Relaxed structures: CrPt2

One point defect at a time was put into CrPt2: Pt vacancy; Cr-on-Pt antisite; B interstitial. The perfect cell has 36 atoms. Its lattice was held, and the atoms relaxed.

CrPt2 (Fmmm), spin-polarized, relaxed in r2SCAN:
{"group": "Fmmm", "cell": {"a": 3.882, "b": 3.89, "c": 11.554}, "sites": [["Cr", "4a", 0, 0, 0], ["Pt", "8i", 0, 0, 0.342]]}

CrPt2 (started in Fmmm), spin-polarized, relaxed in PBEsol (doubtful: it relaxed to a cell whose proportions differ from the given one's by over 8%):
{"group": "I4/mmm", "cell": {"a": 2.704, "c": 11.471}, "sites": [["Cr", "2a", 0, 0, 0], ["Pt", "4e", 0, 0, 0.3434]]}

A neutral Pt vacancy in CrPt2 (Fmmm), 36-atom cell, spin-polarized, relaxed in r2SCAN:
{"group": "Imm2", "cell": {"a": 7.764, "b": 11.67, "c": 11.554}, "sites": [["Cr", "2a", 0, 0, 0.2525], ["Cr", "2b", 0, 0.5, 0.7519], ["Cr", "4c", 0.2497, 0, 0.7465], ["Cr", "4d", 0, 0.1659, 0.7471], ["Cr", "4d", 0, 0.3326, 0.2495], ["Cr", "8e", 0.2491, 0.1675, 0.2505], ["Pt", "2a", 0, 0, 0.9035], ["Pt", "2b", 0, 0.5, 0.0917], ["Pt", "2b", 0, 0.5, 0.409], ["Pt", "4c", 0.2477, 0, 0.4114], ["Pt", "4c", 0.2492, 0.5, 0.5924], ["Pt", "4d", 0, 0.1647, 0.0915], ["Pt", "4d", 0, 0.1657, 0.4109], ["Pt", "4d", 0, 0.3324, 0.5923], ["Pt", "4d", 0, 0.3335, 0.9096], ["Pt", "8e", 0.2468, 0.1648, 0.5906], ["Pt", "8e", 0.2499, 0.1665, 0.9079]]}

A neutral Pt vacancy in CrPt2 (Fmmm), 36-atom cell, spin-polarized, relaxed in PBEsol (doubtful: it relaxed to a cell whose proportions differ from the given one's by over 8%):
{"group": "Imm2", "cell": {"a": 7.647, "b": 11.471, "c": 11.471}, "sites": [["Cr", "2a", 0, 0, 0.749], ["Cr", "2b", 0, 0.5, 0.248], ["Cr", "4c", 0.2489, 0.5, 0.752], ["Cr", "4d", 0, 0.1686, 0.2507], ["Cr", "4d", 0, 0.334, 0.7513], ["Cr", "8e", 0.2488, 0.332, 0.25], ["Pt", "2a", 0, 0, 0.0944], ["Pt", "2a", 0, 0, 0.4066], ["Pt", "2b", 0, 0.5, 0.5955], ["Pt", "4c", 0.2487, 0.5, 0.0912], ["Pt", "4c", 0.249, 0, 0.9063], ["Pt", "4d", 0, 0.1666, 0.5928], ["Pt", "4d", 0, 0.168, 0.9065], ["Pt", "4d", 0, 0.3342, 0.4075], ["Pt", "4d", 0, 0.3344, 0.0909], ["Pt", "8e", 0.2449, 0.337, 0.9073], ["Pt", "8e", 0.2496, 0.1668, 0.0931]]}

A neutral Cr-on-Pt antisite in CrPt2 (Fmmm), 36-atom cell, spin-polarized, relaxed in r2SCAN:
{"group": "Imm2", "cell": {"a": 7.764, "b": 11.67, "c": 11.554}, "sites": [["Cr", "2a", 0, 0, 0.2502], ["Cr", "2a", 0, 0, 0.5806], ["Cr", "2b", 0, 0.5, 0.7488], ["Cr", "4c", 0.2473, 0.5, 0.2522], ["Cr", "4d", 0, 0.164, 0.7499], ["Cr", "4d", 0, 0.3343, 0.2493], ["Cr", "8e", 0.2499, 0.1677, 0.2498], ["Pt", "2a", 0, 0, 0.9079], ["Pt", "2b", 0, 0.5, 0.0923], ["Pt", "2b", 0, 0.5, 0.4103], ["Pt", "4c", 0.249, 0.5, 0.5927], ["Pt", "4c", 0.2495, 0, 0.4083], ["Pt", "4d", 0, 0.1664, 0.0916], ["Pt", "4d", 0, 0.1669, 0.4084], ["Pt", "4d", 0, 0.3314, 0.593], ["Pt", "4d", 0, 0.3344, 0.9092], ["Pt", "8e", 0.2466, 0.1635, 0.5914], ["Pt", "8e", 0.2498, 0.1674, 0.9089]]}

A neutral Cr-on-Pt antisite in CrPt2 (Fmmm), 36-atom cell, spin-polarized, relaxed in PBEsol (doubtful: it relaxed to a cell whose proportions differ from the given one's by over 8%):
{"group": "Imm2", "cell": {"a": 7.647, "b": 11.471, "c": 11.471}, "sites": [["Cr", "2a", 0, 0, 0.7509], ["Cr", "2b", 0, 0.5, 0.25], ["Cr", "2b", 0, 0.5, 0.9157], ["Cr", "4c", 0.2485, 0.5, 0.7485], ["Cr", "4d", 0, 0.1657, 0.2509], ["Cr", "4d", 0, 0.3402, 0.7511], ["Cr", "8e", 0.249, 0.3323, 0.2503], ["Pt", "2a", 0, 0, 0.0924], ["Pt", "2a", 0, 0, 0.4062], ["Pt", "2b", 0, 0.5, 0.5917], ["Pt", "4c", 0.2484, 0.5, 0.0922], ["Pt", "4c", 0.2487, 0, 0.9061], ["Pt", "4d", 0, 0.1663, 0.5933], ["Pt", "4d", 0, 0.1685, 0.9053], ["Pt", "4d", 0, 0.3331, 0.4069], ["Pt", "4d", 0, 0.3343, 0.0917], ["Pt", "8e", 0.2465, 0.3368, 0.9069], ["Pt", "8e", 0.2498, 0.1672, 0.093]]}

A neutral B interstitial in CrPt2 (Fmmm), 36-atom cell, spin-polarized, relaxed in r2SCAN:
{"group": "Imm2", "cell": {"a": 7.764, "b": 11.67, "c": 11.554}, "sites": [["B", "2a", 0, 0, 0.4321], ["Cr", "2a", 0, 0, 0.2413], ["Cr", "2b", 0, 0.5, 0.7444], ["Cr", "4c", 0.2441, 0.5, 0.2517], ["Cr", "4d", 0, 0.1705, 0.7513], ["Cr", "4d", 0, 0.335, 0.2484], ["Cr", "8e", 0.2483, 0.3323, 0.7482], ["Pt", "2a", 0, 0, 0.6089], ["Pt", "2a", 0, 0, 0.906], ["Pt", "2b", 0, 0.5, 0.0923], ["Pt", "2b", 0, 0.5, 0.4088], ["Pt", "4c", 0.2385, 0.5, 0.9077], ["Pt", "4c", 0.2498, 0, 0.0897], ["Pt", "4d", 0, 0.1675, 0.0902], ["Pt", "4d", 0, 0.1743, 0.4081], ["Pt", "4d", 0, 0.3322, 0.9075], ["Pt", "4d", 0, 0.3331, 0.5907], ["Pt", "8e", 0.2488, 0.1656, 0.9076], ["Pt", "8e", 0.249, 0.3331, 0.0934]]}

A neutral B interstitial in CrPt2 (Fmmm), 36-atom cell, spin-polarized, relaxed in PBEsol (doubtful: it relaxed to a cell whose proportions differ from the given one's by over 8%):
{"group": "Imm2", "cell": {"a": 7.647, "b": 11.471, "c": 11.471}, "sites": [["B", "2b", 0, 0.5, 0.0701], ["Cr", "2a", 0, 0, 0.7552], ["Cr", "2b", 0, 0.5, 0.2571], ["Cr", "4c", 0.2437, 0, 0.249], ["Cr", "4d", 0, 0.1637, 0.2517], ["Cr", "4d", 0, 0.3297, 0.7493], ["Cr", "8e", 0.2475, 0.1683, 0.7517], ["Pt", "2a", 0, 0, 0.0925], ["Pt", "2a", 0, 0, 0.4064], ["Pt", "2b", 0, 0.5, 0.5949], ["Pt", "2b", 0, 0.5, 0.8914], ["Pt", "4c", 0.2366, 0, 0.5935], ["Pt", "4c", 0.2495, 0.5, 0.4075], ["Pt", "4d", 0, 0.1667, 0.9074], ["Pt", "4d", 0, 0.1688, 0.594], ["Pt", "4d", 0, 0.3242, 0.0933], ["Pt", "4d", 0, 0.3327, 0.4072], ["Pt", "8e", 0.2484, 0.335, 0.5941], ["Pt", "8e", 0.2493, 0.1669, 0.4056]]}
